Relaxed structures: Ru2CoNi

Films of Ru2CoNi with (11-20) faces were cut to different thicknesses. Each has the bulk's composition, and bare surfaces. The in-plane lattice was held at the bulk's, and all atoms relaxed.

Ru2CoNi (R-3m), spin-polarized, relaxed in r2SCAN (doubtful):
{"group": "R-3m", "cell": {"a": 2.607, "c": 25.105}, "sites": [["Co", "3a", 0, 0, 0], ["Ni", "3b", 0, 0, 0.5], ["Ru", "6c", 0, 0, 0.25]]}

The (11-20) surface of Ru2CoNi (R-3m), 3.9 Å film, spin-polarized, relaxed in PBEsol:
12
Lattice="8.4171 0 0 -0.7943 4.4074 0 0 0 15.5856" pbc="T T F"
Ni 4.209 0 6.637
Ru 1.902 1.101 6.599
Ru 5.721 3.306 6.599
Co -0.397 2.204 6.652
Co 0 0 7.793
Ru 6.142 1.121 7.793
Ni 3.811 2.204 7.793
Ru 1.481 3.287 7.793
Ni 4.209 0 8.948
Co -0.397 2.204 8.934
Ru 1.902 1.101 8.987
Ru 5.721 3.306 8.987

The (11-20) surface of Ru2CoNi (R-3m), 3.9 Å film, spin-polarized, relaxed in r2SCAN (doubtful):
12
Lattice="8.5027 0.003 0 -0.8008 4.4436 0 0 0 15.5856" pbc="T T F"
Ni 4.251 0.001 6.636
Ru 1.918 1.077 6.607
Ru 5.784 3.369 6.607
Co -0.4 2.222 6.67
Co 0 0 7.793
Ru 6.118 1.167 7.793
Ni 3.851 2.223 7.793
Ru 1.584 3.28 7.793
Ni 4.251 0.001 8.95
Co -0.4 2.222 8.915
Ru 1.918 1.077 8.979
Ru 5.784 3.369 8.979

The (11-20) surface of Ru2CoNi (R-3m), 5.2 Å film, spin-polarized, relaxed in PBEsol:
16
Lattice="8.4171 0 0 -0.7943 4.4074 0 0 0 16.8785" pbc="T T F"
Ru 1.874 1.106 6.63
Ru 5.749 3.301 6.63
Ni 4.209 0 6.665
Co -0.397 2.204 6.707
Co 0 0 7.741
Ru 6.112 1.099 7.722
Ni 3.811 2.204 7.708
Ru 1.51 3.308 7.722
Co -0.397 2.204 9.138
Ni 4.209 0 9.17
Ru 1.908 1.104 9.157
Ru 5.715 3.303 9.157
Co 0 0 10.171
Ru 6.146 1.098 10.249
Ni 3.811 2.204 10.214
Ru 1.477 3.31 10.249

The (11-20) surface of Ru2CoNi (R-3m), 5.2 Å film, spin-polarized, relaxed in r2SCAN (doubtful):
16
Lattice="8.5027 0.003 0 -0.8008 4.4436 0 0 0 16.8785" pbc="T T F"
Ni 4.251 0.001 6.639
Ru 1.952 1.134 6.637
Ru 5.75 3.313 6.637
Co -0.4 2.222 6.718
Ru 6.19 1.091 7.679
Ni 3.851 2.223 7.722
Ru 1.512 3.356 7.679
Co 0 0 7.766
Co -0.4 2.222 9.113
Ni 4.251 0.001 9.157
Ru 1.912 1.134 9.2
Ru 5.789 3.313 9.2
Co 0 0 10.161
Ru 6.15 1.091 10.241
Ni 3.851 2.223 10.24
Ru 1.552 3.355 10.241

The (11-20) surface of Ru2CoNi (R-3m), 6.5 Å film, spin-polarized, relaxed in PBEsol:
20
Lattice="8.4171 0 0 -0.7943 4.4074 0 0 0 18.1713" pbc="T T F"
Ru 1.888 1.1 6.605
Ru 5.735 3.307 6.605
Ni 4.209 0 6.668
Co -0.397 2.204 6.688
Ru 6.129 1.106 7.734
Ru 1.494 3.301 7.734
Co 0 0 7.767
Ni 3.811 2.204 7.775
Ni 4.209 0 9.086
Ru 1.896 1.103 9.086
Co -0.397 2.204 9.086
Ru 5.727 3.304 9.086
Co 0 0 10.405
Ru 6.129 1.106 10.437
Ni 3.811 2.204 10.396
Ru 1.494 3.301 10.437
Ni 4.209 0 11.503
Co -0.397 2.204 11.483
Ru 1.888 1.1 11.566
Ru 5.735 3.307 11.566

The (11-20) surface of Ru2CoNi (R-3m), 6.5 Å film, spin-polarized, relaxed in r2SCAN (doubtful):
20
Lattice="8.5027 0.003 0 -0.8008 4.4436 0 0 0 18.1713" pbc="T T F"
Ru 1.929 1.127 6.582
Ru 5.773 3.32 6.582
Ni 4.251 0.001 6.671
Co -0.4 2.222 6.7
Ru 6.19 1.109 7.704
Ni 3.851 2.223 7.734
Ru 1.512 3.338 7.704
Co 0 0 7.796
Ni 4.251 0.001 9.086
Ru 1.931 1.165 9.086
Co -0.4 2.222 9.086
Ru 5.771 3.281 9.086
Co 0 0 10.375
Ni 3.851 2.223 10.437
Ru 6.19 1.109 10.467
Ru 1.512 3.338 10.467
Ni 4.251 0.001 11.5
Co -0.4 2.222 11.471
Ru 1.929 1.127 11.589
Ru 5.773 3.32 11.589

The (11-20) surface of Ru2CoNi (R-3m), 7.8 Å film, spin-polarized, relaxed in PBEsol:
24
Lattice="8.4171 0 0 -0.7943 4.4074 0 0 0 19.4641" pbc="T T F"
Ru 1.896 1.106 6.623
Ru 5.727 3.302 6.623
Ni 4.209 0 6.67
Co -0.397 2.204 6.696
Co 0 0 7.749
Ru 6.124 1.109 7.71
Ru 1.499 3.298 7.71
Ni 3.811 2.204 7.799
Ni 4.209 0 9.108
Ru 1.885 1.097 9.118
Co -0.397 2.204 9.095
Ru 5.738 3.311 9.118
Ru 6.135 1.107 10.346
Ru 1.488 3.301 10.346
Co 0 0 10.369
Ni 3.811 2.204 10.356
Ni 4.209 0 11.665
Co -0.397 2.204 11.715
Ru 1.896 1.094 11.754
Ru 5.727 3.313 11.754
Co 0 0 12.768
Ru 6.124 1.098 12.842
Ni 3.811 2.204 12.794
Ru 1.499 3.31 12.842

The (11-20) surface of Ru2CoNi (R-3m), 7.8 Å film, spin-polarized, relaxed in r2SCAN (doubtful):
24
Lattice="8.5027 0.003 0 -0.8008 4.4436 0 0 0 19.4641" pbc="T T F"
Ru 1.917 1.137 6.566
Ru 5.785 3.309 6.566
Ni 4.251 0.001 6.692
Co -0.4 2.222 6.741
Ru 6.179 1.109 7.717
Ru 1.523 3.337 7.717
Co 0 0 7.766
Ni 3.851 2.223 7.755
Ni 4.251 0.001 9.105
Ru 1.922 1.136 9.07
Co -0.4 2.222 9.134
Ru 5.78 3.311 9.07
Co 0 0 10.33
Ru 6.181 1.089 10.394
Ni 3.851 2.223 10.359
Ru 1.521 3.357 10.394
Ni 4.251 0.001 11.709
Ru 1.923 1.116 11.747
Co -0.4 2.222 11.698
Ru 5.779 3.331 11.747
Co 0 0 12.723
Ni 3.851 2.223 12.772
Ru 6.186 1.088 12.898
Ru 1.516 3.359 12.898
